Relaxed structures: La2PbGeO6

In La2PbGeO6, every Ge atom was replaced by Si, Ti or Sn. Each began in the structure of La2PbGeO6, and the atoms and the lattice relaxed within its symmetry.

La2PbSiO6 (I4/m), held on the lattice of La2PbGeO6, relaxed in PBE (VASP):
{"group": "I4/m", "cell": {"a": 5.926, "c": 8.336}, "sites": [["La", "4d", 0, 0.5, 0.25], ["O", "4e", 0, 0, 0.2845], ["O", "8h", 0.1175, 0.7073, 0.5], ["Pb", "2a", 0, 0, 0], ["Si", "2b", 0, 0, 0.5]]}
